Trigonal Pb4CrV3O13 from first principles

The starting structure is that of Pb4RhSb3O13 (R3m), with Rh replaced by Cr, and Sb replaced by V.

VASP relaxed the atoms and the lattice in PBE+U, with PBE PAW potentials (O, V_pv, Cr_pv, Pb_d), a 520 eV cutoff, Gaussian smearing of 0.05 eV, U = 3.25 eV on V d, U = 3.7 eV on Cr d and 4×4×4 k-points along the computed cell's own vectors. r2SCAN was run once at that geometry, with no U, from the same starting spins. Its potential for Cr has the 3p shell in the core. The spins are collinear and spin–orbit coupling is left out, so no moment has an orbital part. An atom's moment is the part within a sphere round it, so the atoms' moments needn't add up to the cell's. In a test, such moments on V to Ni lay typically 0.2 to 0.4 μB from measured ordered moments.

Computing times, on virtual CPUs of a shared server
Method | k-points | Work | Runs | Total CPU time
PBE+U (VASP) | 4×4×4 | 1 cell of 21 atoms, relaxed | 2 | 36 min
r2SCAN (VASP) | 4×4×4 | 1 cell of 21 atoms, fixed geometry | 1 | 46 min
A total includes any relaxation, mostly from another method's geometry, and further runs for band edges, spin states, other properties or references, whose cells and meshes can differ.

A machine-learned potential finds that the relaxed structure, once disturbed, distorts and gains about 14 meV per atom or more. The PBE+U formation energy is against the pure elements, each relaxed by the same method but with no U on V or Cr. It includes the fitted corrections of Wang et al. (2021) that the Materials Project uses: −0.687 eV for each O, −1.700 eV for each V and −1.999 eV for each Cr. In a test on known compounds, such values lay typically 0.05 eV per atom from measured enthalpies, and over 0.18 in one case of ten. It doesn't show whether the crystal is stable against other compounds.

The crystal is trigonal (R3m). Its 21-atom cell in JSON:
{"lattice_angstrom": [[3.6372, 2.1, 5.9713], [-3.6372, 2.1, 5.9713], [0.0, -4.1999, 5.9713]], "species": ["O", "O", "O", "O", "O", "O", "O", "O", "O", "O", "O", "O", "O", "V", "V", "V", "Cr", "Pb", "Pb", "Pb", "Pb"], "fractional": [[0.8327, 0.4233, 0.4233], [0.4344, 0.8084, 0.8084], [0.4233, 0.4233, 0.8327], [0.8084, 0.8084, 0.4344], [0.8084, 0.4344, 0.8084], [0.4233, 0.8327, 0.4233], [0.1762, 0.5586, 0.5586], [0.5645, 0.1846, 0.1846], [0.5586, 0.5586, 0.1762], [0.1846, 0.1846, 0.5645], [0.1846, 0.5645, 0.1846], [0.5586, 0.1762, 0.5586], [0.1278, 0.1278, 0.1278], [0.0014, 0.5026, 0.5026], [0.5026, 0.5026, 0.0014], [0.5026, 0.0014, 0.5026], [0.5001, 0.5001, 0.5001], [0.0025, 0.0025, 0.0025], [0.5139, 0.0082, 0.0082], [0.0082, 0.0082, 0.5139], [0.0082, 0.5139, 0.0082]]}

Spin moments in μB, in the same order of atoms:
PBE+U: −0.02 0.00 −0.02 0.00 0.00 −0.02 −0.03 0.00 −0.03 0.00 0.00 −0.03 0.00 0.07 0.07 0.07 2.89 0.00 0.00 0.00 0.00
r2SCAN: −0.02 0.00 −0.02 0.00 0.00 −0.02 −0.04 0.00 −0.04 0.00 0.00 −0.04 0.00 0.11 0.11 0.11 2.76 0.00 0.00 0.00 0.00

Property | Method and value
Net spin moment of the 21-atom cell | PBE+U gives 3.00 μB, r2SCAN gives 3.00 μB
Formation energy | PBE+U gives −2.036 eV/atom
Volume | PBE+U gives 13.03 Å³ per atom

In PBE+U the state given has parallel spins, and a gap at the computed k-points. Its spins started with sizes of 3 μB on V and 4 μB on Cr. The crystal was relaxed from a start with parallel spins. No other order was tried, so the true one is left open. The relaxation kept the symmetry of the atoms and their starting spins. Any distortions of under 0.02 Å were then averaged out.